Relaxed structures: HfN

In HfN, every Hf atom was replaced by Ti, Cr, Zr or Nb. Each began in the structure of HfN, and the atoms and the lattice relaxed within its symmetry.

CrN (Fm-3m), spin-polarized, not the ground state, relaxed in LDA (VASP):
{"group": "Fm-3m", "cell": {"a": 3.993}, "sites": [["Cr", "4a", 0, 0, 0], ["N", "4b", 0, 0, 0.5]]}
